Crystal record: Ta3MoTe8 (P-6m2)

Ta3MoTe8 was derived from W3MoTe8 (P-6m2; itself made from WTe2 by substitution) by replacing W by Ta.

Method
Structure relaxed by rev-vdW-DF2 in the program VASP.

Computing times, on virtual CPUs of a shared server
Method | k-points | One run
rev-vdW-DF2 (VASP) | 11×11×1 | 5.2 min on 16 CPUs
One run is the wall time to compute the 12-atom cell from scratch, at fixed geometry with those k-points, plus any analysis of its bands, orbitals and charges, which differs between methods.

The density of states is a broadened average over interpolated bands, and can be 20% or more from the value at the Fermi level itself. The orbitals' densities at the program's own Fermi level add up to more than the rev-vdW-DF2 density of states. Two such values in three are over 10% too low, and some by half.

Properties
Volume per atom (Å³): rev-vdW-DF2 gives 26.50
Density of states within 0.4 eV of E_F (states/eV per atom): rev-vdW-DF2 gives 0.59

It has no band gap in rev-vdW-DF2, and the states at the Fermi level are mainly Ta d and Te p. Local-orbital optB88-vdW in the program CP2K disagrees on the volume per atom, giving 28.54 Å³.

Structure
The crystal is hexagonal (P-6m2). Its primitive cell in POSCAR format:
Ta3MoTe8
1.0
1.819 -3.1505 0
1.819 3.1505 0
0 0 27.7505
Mo Te Ta
1 8 3
Direct
0 0 0.5
0 0 0.3181
0.3333 0.6667 0.9333
0.3333 0.6667 0.0667
0 0 0.1849
0 0 0.8151
0.3333 0.6667 0.436
0.3333 0.6667 0.564
0 0 0.6819
0 0 0
0.3333 0.6667 0.2516
0.3333 0.6667 0.7484